Relaxed structures: InGaB2N4

Biaxial strain was applied to InGaB2N4 in the (110) plane. Positive strain is tensile. Indices refer to the conventional cell of the ordered crystal (I-42m). On the tetragonal axes of the simpler crystal in which Ga and In aren't told apart, (110) is of the type {100}. The atoms and the rest of the lattice relaxed, so that the only stress is the imposed one.

InGaB2N4 (I-42m), relaxed in vdW-DF2 (VASP):
{"group": "I-42m", "cell": {"a": 4.168, "c": 9.075}, "sites": [["B", "4d", 0, 0.5, 0.25], ["Ga", "2b", 0, 0, 0.5], ["In", "2a", 0, 0, 0], ["N", "8i", 0.2361, 0.2361, 0.6578]]}

InGaB2N4 (I-42m), -0.8% biaxial strain in the (110) plane, relaxed in r2SCAN (VASP):
{"group": "Fmm2", "cell": {"a": 5.734, "b": 5.806, "c": 8.764}, "sites": [["B", "8b", 0.25, 0.25, 0.2502], ["Ga", "4a", 0, 0, 0.4998], ["In", "4a", 0, 0, 0.9991], ["N", "8c", 0, 0.2345, 0.3433], ["N", "8d", 0.2348, 0, 0.6571]]}

InGaB2N4 (I-42m), -0.8% biaxial strain in the (110) plane, relaxed in PBEsol (VASP):
{"group": "Fmm2", "cell": {"a": 5.71, "b": 5.782, "c": 8.75}, "sites": [["B", "8b", 0.25, 0.25, 0.2499], ["Ga", "4a", 0, 0, 0.5002], ["In", "4a", 0, 0, 0.0009], ["N", "8c", 0, 0.2344, 0.6573], ["N", "8d", 0.2347, 0, 0.3423]]}

InGaB2N4 (I-42m), -0.8% biaxial strain in the (110) plane, relaxed in vdW-DF2 (VASP):
{"group": "Fmm2", "cell": {"a": 5.847, "b": 5.92, "c": 9.002}, "sites": [["B", "8b", 0.25, 0.25, 0.2497], ["Ga", "4a", 0, 0, 0.5002], ["In", "4a", 0, 0, 0.0008], ["N", "8c", 0, 0.2358, 0.6578], ["N", "8d", 0.236, 0, 0.342]]}

InGaB2N4 (I-42m), +0.8% biaxial strain in the (110) plane, relaxed in r2SCAN (VASP):
{"group": "Fmm2", "cell": {"a": 5.757, "b": 5.827, "c": 8.905}, "sites": [["B", "8b", 0.25, 0.25, 0.2498], ["Ga", "4a", 0, 0, 0.5001], ["In", "4a", 0, 0, 0.0008], ["N", "8c", 0, 0.2349, 0.6565], ["N", "8d", 0.2352, 0, 0.3433]]}

InGaB2N4 (I-42m), +0.8% biaxial strain in the (110) plane, relaxed in PBEsol (VASP):
{"group": "Fmm2", "cell": {"a": 5.733, "b": 5.802, "c": 8.891}, "sites": [["B", "8b", 0.25, 0.25, 0.2502], ["Ga", "4a", 0, 0, 0.4998], ["In", "4a", 0, 0, 0.9992], ["N", "8c", 0, 0.2349, 0.3429], ["N", "8d", 0.2351, 0, 0.6574]]}

InGaB2N4 (I-42m), +0.8% biaxial strain in the (110) plane, relaxed in vdW-DF2 (VASP):
{"group": "Fmm2", "cell": {"a": 5.871, "b": 5.942, "c": 9.147}, "sites": [["B", "8b", 0.25, 0.25, 0.2503], ["Ga", "4a", 0, 0, 0.4999], ["In", "4a", 0, 0, 0.9993], ["N", "8c", 0, 0.2363, 0.3423], ["N", "8d", 0.2364, 0, 0.6578]]}

InGaB2N4 (I-42m), +1.6% biaxial strain in the (110) plane, relaxed in r2SCAN (VASP):
{"group": "Fmm2", "cell": {"a": 5.735, "b": 5.873, "c": 8.976}, "sites": [["B", "8b", 0.25, 0.25, 0.2505], ["Ga", "4a", 0, 0, 0.4998], ["In", "4a", 0, 0, 0.9984], ["N", "8c", 0, 0.235, 0.3437], ["N", "8d", 0.2356, 0, 0.6567]]}

InGaB2N4 (I-42m), +1.6% biaxial strain in the (110) plane, relaxed in PBEsol (VASP):
{"group": "Fmm2", "cell": {"a": 5.711, "b": 5.848, "c": 8.961}, "sites": [["B", "8b", 0.25, 0.25, 0.2496], ["Ga", "4a", 0, 0, 0.5003], ["In", "4a", 0, 0, 0.0016], ["N", "8c", 0, 0.235, 0.6569], ["N", "8d", 0.2355, 0, 0.3426]]}

InGaB2N4 (I-42m), +1.6% biaxial strain in the (110) plane, relaxed in vdW-DF2 (VASP):
{"group": "Fmm2", "cell": {"a": 5.848, "b": 5.989, "c": 9.22}, "sites": [["B", "8b", 0.25, 0.25, 0.2493], ["Ga", "4a", 0, 0, 0.5001], ["In", "4a", 0, 0, 0.0014], ["N", "8c", 0, 0.2365, 0.6577], ["N", "8d", 0.2367, 0, 0.3422]]}

InGaB2N4 (I-42m), +1.6% biaxial strain in the (110) plane, other dimensions held, relaxed in r2SCAN (VASP):
{"group": "Fmm2", "cell": {"a": 5.781, "b": 5.873, "c": 8.976}, "sites": [["B", "8b", 0.25, 0.25, 0.2503], ["Ga", "4a", 0, 0, 0.4999], ["In", "4a", 0, 0, 0.9989], ["N", "8c", 0, 0.2351, 0.3437], ["N", "8d", 0.2355, 0, 0.6565]]}

InGaB2N4 (I-42m), +1.6% biaxial strain in the (110) plane, other dimensions held, relaxed in PBEsol (VASP):
{"group": "Fmm2", "cell": {"a": 5.756, "b": 5.848, "c": 8.961}, "sites": [["B", "8b", 0.25, 0.25, 0.2497], ["Ga", "4a", 0, 0, 0.5002], ["In", "4a", 0, 0, 0.001], ["N", "8c", 0, 0.2351, 0.6569], ["N", "8d", 0.2354, 0, 0.3427]]}

InGaB2N4 (I-42m), +1.6% biaxial strain in the (110) plane, other dimensions held, relaxed in vdW-DF2 (VASP):
{"group": "Fmm2", "cell": {"a": 5.894, "b": 5.989, "c": 9.22}, "sites": [["B", "8b", 0.25, 0.25, 0.2495], ["Ga", "4a", 0, 0, 0.5001], ["In", "4a", 0, 0, 0.0009], ["N", "8c", 0, 0.2365, 0.6576], ["N", "8d", 0.2367, 0, 0.3424]]}
